Relaxed structures: ZrS

Biaxial strain was applied to ZrS in the (110) plane. Positive strain is tensile. The atoms and the rest of the lattice relaxed, so that the only stress is the imposed one.

ZrS (P4/nmm), relaxed in rSCAN (VASP):
{"group": "P4/nmm", "origin": 2, "cell": {"a": 3.598, "c": 5.534}, "sites": [["S", "2c", 0.25, 0.25, 0.2975], ["Zr", "2c", 0.25, 0.25, 0.8137]]}

ZrS (P4/nmm), relaxed in TM (VASP):
{"group": "P4/nmm", "origin": 2, "cell": {"a": 3.585, "c": 5.499}, "sites": [["S", "2c", 0.25, 0.25, 0.3016], ["Zr", "2c", 0.25, 0.25, 0.814]]}

ZrS (P4/nmm), relaxed in rev-vdW-DF2 (CP2K):
{"group": "P4/nmm", "origin": 2, "cell": {"a": 3.609, "c": 5.489}, "sites": [["S", "2c", 0.25, 0.25, 0.2997], ["Zr", "2c", 0.25, 0.25, 0.8102]]}

ZrS (P4/nmm), -1.6% biaxial strain in the (110) plane, relaxed in r2SCAN (our DFT code):
{"group": "Cmme", "cell": {"a": 5.01, "b": 5.118, "c": 5.466}, "sites": [["S", "4g", 0, 0.25, 0.7002], ["Zr", "4g", 0, 0.25, 0.1879]]}

ZrS (P4/nmm), -1.6% biaxial strain in the (110) plane, relaxed in PBEsol (our DFT code):
{"group": "Cmme", "cell": {"a": 4.973, "b": 5.076, "c": 5.325}, "sites": [["S", "4g", 0, 0.25, 0.7014], ["Zr", "4g", 0, 0.25, 0.1929]]}

ZrS (P4/nmm), -1.6% biaxial strain in the (110) plane, relaxed in optB88-vdW (VASP):
{"group": "Cmme", "cell": {"a": 5.031, "b": 5.137, "c": 5.434}, "sites": [["S", "4g", 0, 0.25, 0.7003], ["Zr", "4g", 0, 0.25, 0.19]]}

ZrS (P4/nmm), -1.6% biaxial strain in the (110) plane, relaxed in rSCAN (VASP):
{"group": "Cmme", "cell": {"a": 5.005, "b": 5.114, "c": 5.447}, "sites": [["S", "4g", 0, 0.25, 0.7012], ["Zr", "4g", 0, 0.25, 0.1886]]}

ZrS (P4/nmm), -1.6% biaxial strain in the (110) plane, relaxed in TM (VASP):
{"group": "Cmme", "cell": {"a": 4.989, "b": 5.09, "c": 5.411}, "sites": [["S", "4g", 0, 0.25, 0.6974], ["Zr", "4g", 0, 0.25, 0.1879]]}

ZrS (P4/nmm), -1.6% biaxial strain in the (110) plane, relaxed in rev-vdW-DF2 (CP2K):
{"group": "Cmme", "cell": {"a": 5.022, "b": 5.125, "c": 5.4}, "sites": [["S", "4g", 0, 0.25, 0.6997], ["Zr", "4g", 0, 0.25, 0.1914]]}

ZrS (P4/nmm), -0.8% biaxial strain in the (110) plane, relaxed in r2SCAN (our DFT code):
{"group": "Cmme", "cell": {"a": 5.051, "b": 5.105, "c": 5.51}, "sites": [["S", "4g", 0, 0.25, 0.7009], ["Zr", "4g", 0, 0.25, 0.1867]]}

ZrS (P4/nmm), -0.8% biaxial strain in the (110) plane, relaxed in PBEsol (our DFT code):
{"group": "Cmme", "cell": {"a": 5.013, "b": 5.065, "c": 5.369}, "sites": [["S", "4g", 0, 0.25, 0.7017], ["Zr", "4g", 0, 0.25, 0.1921]]}

ZrS (P4/nmm), -0.8% biaxial strain in the (110) plane, relaxed in optB88-vdW (VASP):
{"group": "Cmme", "cell": {"a": 5.072, "b": 5.125, "c": 5.478}, "sites": [["S", "4g", 0, 0.25, 0.7008], ["Zr", "4g", 0, 0.25, 0.1892]]}

ZrS (P4/nmm), -0.8% biaxial strain in the (110) plane, relaxed in rSCAN (VASP):
{"group": "Cmme", "cell": {"a": 5.046, "b": 5.101, "c": 5.491}, "sites": [["S", "4g", 0, 0.25, 0.7017], ["Zr", "4g", 0, 0.25, 0.1875]]}

ZrS (P4/nmm), -0.8% biaxial strain in the (110) plane, relaxed in TM (VASP):
{"group": "Cmme", "cell": {"a": 5.029, "b": 5.08, "c": 5.455}, "sites": [["S", "4g", 0, 0.25, 0.6978], ["Zr", "4g", 0, 0.25, 0.1871]]}

ZrS (P4/nmm), -0.8% biaxial strain in the (110) plane, relaxed in rev-vdW-DF2 (CP2K):
{"group": "Cmme", "cell": {"a": 5.063, "b": 5.114, "c": 5.444}, "sites": [["S", "4g", 0, 0.25, 0.6999], ["Zr", "4g", 0, 0.25, 0.1907]]}

ZrS (P4/nmm), +0.8% biaxial strain in the (110) plane, relaxed in r2SCAN (our DFT code):
{"group": "Cmme", "cell": {"a": 5.08, "b": 5.132, "c": 5.599}, "sites": [["S", "4g", 0, 0.25, 0.2973], ["Zr", "4g", 0, 0.25, 0.8159]]}

ZrS (P4/nmm), +0.8% biaxial strain in the (110) plane, relaxed in PBEsol (our DFT code):
{"group": "Cmme", "cell": {"a": 5.043, "b": 5.094, "c": 5.455}, "sites": [["S", "4g", 0, 0.25, 0.2971], ["Zr", "4g", 0, 0.25, 0.8097]]}

ZrS (P4/nmm), +0.8% biaxial strain in the (110) plane, relaxed in optB88-vdW (VASP):
{"group": "Cmme", "cell": {"a": 5.101, "b": 5.154, "c": 5.566}, "sites": [["S", "4g", 0, 0.25, 0.2977], ["Zr", "4g", 0, 0.25, 0.8129]]}

ZrS (P4/nmm), +0.8% biaxial strain in the (110) plane, relaxed in rSCAN (VASP):
{"group": "Cmme", "cell": {"a": 5.076, "b": 5.128, "c": 5.579}, "sites": [["S", "4g", 0, 0.25, 0.2965], ["Zr", "4g", 0, 0.25, 0.8151]]}

ZrS (P4/nmm), +0.8% biaxial strain in the (110) plane, relaxed in TM (VASP):
{"group": "Cmme", "cell": {"a": 5.059, "b": 5.11, "c": 5.543}, "sites": [["S", "4g", 0, 0.25, 0.3009], ["Zr", "4g", 0, 0.25, 0.8152]]}

ZrS (P4/nmm), +0.8% biaxial strain in the (110) plane, relaxed in rev-vdW-DF2 (CP2K):
{"group": "Cmme", "cell": {"a": 5.093, "b": 5.144, "c": 5.532}, "sites": [["S", "4g", 0, 0.25, 0.2991], ["Zr", "4g", 0, 0.25, 0.8112]]}

ZrS (P4/nmm), +1.6% biaxial strain in the (110) plane, relaxed in r2SCAN (our DFT code):
{"group": "Cmme", "cell": {"a": 5.066, "b": 5.173, "c": 5.643}, "sites": [["S", "4g", 0, 0.25, 0.2962], ["Zr", "4g", 0, 0.25, 0.8174]]}

ZrS (P4/nmm), +1.6% biaxial strain in the (110) plane, relaxed in PBEsol (our DFT code):
{"group": "Cmme", "cell": {"a": 5.032, "b": 5.135, "c": 5.499}, "sites": [["S", "4g", 0, 0.25, 0.296], ["Zr", "4g", 0, 0.25, 0.8107]]}

ZrS (P4/nmm), +1.6% biaxial strain in the (110) plane, relaxed in optB88-vdW (VASP):
{"group": "Cmme", "cell": {"a": 5.089, "b": 5.195, "c": 5.61}, "sites": [["S", "4g", 0, 0.25, 0.2966], ["Zr", "4g", 0, 0.25, 0.8142]]}

ZrS (P4/nmm), +1.6% biaxial strain in the (110) plane, relaxed in rSCAN (VASP):
{"group": "Cmme", "cell": {"a": 5.063, "b": 5.168, "c": 5.624}, "sites": [["S", "4g", 0, 0.25, 0.2952], ["Zr", "4g", 0, 0.25, 0.8165]]}

ZrS (P4/nmm), +1.6% biaxial strain in the (110) plane, relaxed in TM (VASP):
{"group": "Cmme", "cell": {"a": 5.048, "b": 5.151, "c": 5.587}, "sites": [["S", "4g", 0, 0.25, 0.3], ["Zr", "4g", 0, 0.25, 0.8165]]}

ZrS (P4/nmm), +1.6% biaxial strain in the (110) plane, relaxed in rev-vdW-DF2 (CP2K):
{"group": "Cmme", "cell": {"a": 5.082, "b": 5.185, "c": 5.576}, "sites": [["S", "4g", 0, 0.25, 0.2983], ["Zr", "4g", 0, 0.25, 0.8124]]}

ZrS (P4/nmm), +1.6% biaxial strain in the (110) plane, other dimensions held, relaxed in r2SCAN (our DFT code):
{"group": "Cmme", "cell": {"a": 5.091, "b": 5.173, "c": 5.643}, "sites": [["S", "4g", 0, 0.25, 0.2958], ["Zr", "4g", 0, 0.25, 0.817]]}

ZrS (P4/nmm), +1.6% biaxial strain in the (110) plane, other dimensions held, relaxed in PBEsol (our DFT code):
{"group": "Cmme", "cell": {"a": 5.054, "b": 5.135, "c": 5.499}, "sites": [["S", "4g", 0, 0.25, 0.2954], ["Zr", "4g", 0, 0.25, 0.8104]]}

ZrS (P4/nmm), +1.6% biaxial strain in the (110) plane, other dimensions held, relaxed in optB88-vdW (VASP):
{"group": "Cmme", "cell": {"a": 5.113, "b": 5.195, "c": 5.61}, "sites": [["S", "4g", 0, 0.25, 0.296], ["Zr", "4g", 0, 0.25, 0.8139]]}

ZrS (P4/nmm), +1.6% biaxial strain in the (110) plane, other dimensions held, relaxed in rSCAN (VASP):
{"group": "Cmme", "cell": {"a": 5.087, "b": 5.168, "c": 5.624}, "sites": [["S", "4g", 0, 0.25, 0.2946], ["Zr", "4g", 0, 0.25, 0.8163]]}

ZrS (P4/nmm), +1.6% biaxial strain in the (110) plane, other dimensions held, relaxed in TM (VASP):
{"group": "Cmme", "cell": {"a": 5.07, "b": 5.151, "c": 5.587}, "sites": [["S", "4g", 0, 0.25, 0.2995], ["Zr", "4g", 0, 0.25, 0.8162]]}

ZrS (P4/nmm), +1.6% biaxial strain in the (110) plane, other dimensions held, relaxed in rev-vdW-DF2 (CP2K):
{"group": "Cmme", "cell": {"a": 5.103, "b": 5.185, "c": 5.576}, "sites": [["S", "4g", 0, 0.25, 0.2978], ["Zr", "4g", 0, 0.25, 0.812]]}
